Computed properties of Mn2GaBi3 (P-4m2)

Mn2GaBi3 was modelled from Hf2GaBi3 (P-4m2) by replacing Hf by Mn.

Our DFT code relaxed the cell in r2SCAN, with our DFT code's soft PAW datasets, plane waves to 500 eV, Gaussian smearing of 0.1 eV. A copy was also relaxed with the hybrid HSE06 (our DFT code) and PBEsol (our DFT code).

Computing times, on virtual CPUs of a shared Intel Xeon server
Method | k-points | One run
r2SCAN (our DFT code) | 9×9×4 | 2.7 min on 2 CPUs
PBEsol (our DFT code) | 9×9×4 | 3.2 min on 1 CPU
MS1 (VASP) | 9×9×4 | not given
r2SCAN+rVV10 (our DFT code) | 9×9×4 | 1.8 min on 2 CPUs
HSE06 (our DFT code) | 7×7×3 | 3 min on 6 CPUs
One run is the wall time to compute the 6-atom cell from scratch, at fixed geometry with those k-points, plus any analysis of its bands, orbitals and charges, which differs between methods.

A machine-learned potential finds that this structure, once disturbed, distorts and gains at least 25 meV per atom. r2SCAN tends to overstate a metal's moments. The formation energy's elemental references include antiferromagnetic fcc Mn. HSE06 tends to make a metal's bands too wide and its moments too large, so a GGA is often nearer to measurement. Bulk Mn2GaBi3 was computed with parallel spins. At its relaxed geometry under PBEsol, the lower of two antiparallel starts ends within 15 meV per magnetic atom, so the true order is left open.

The crystal is tetragonal (P-4m2). Its primitive cell in POSCAR format:
Mn2GaBi3
1.0
-4.1664 0 0
0 -4.1664 0
0 0 8.1246
Ga Mn Bi
1 2 3
Direct
0 0 0
0 0.5 0.2664
0.5 0 0.7336
0.5 0.5 0
0 0.5 0.6285
0.5 0 0.3715

Property | Method and value
Formation energy (eV/atom) | r2SCAN gives 0.128, HSE06 gives 0.071, PBEsol gives 0.254
Spin moment per atom (μB) | r2SCAN gives 1.23, HSE06 gives 1.34, PBEsol gives 1.06
Volume per atom (Å³) | r2SCAN gives 23.51, HSE06 gives 24.44, PBEsol gives 21.55
Bulk modulus (GPa) | PBEsol gives 61

It has no band gap in r2SCAN, and the states at the Fermi level are mainly Bi p and Mn d. It has none in HSE06 either.

At 0 K, r2SCAN finds it unstable, with imaginary vibration at the zone centre (down to 34i cm⁻¹), though PBEsol finds no imaginary vibration at the zone centre. In r2SCAN it is unstable against its elements.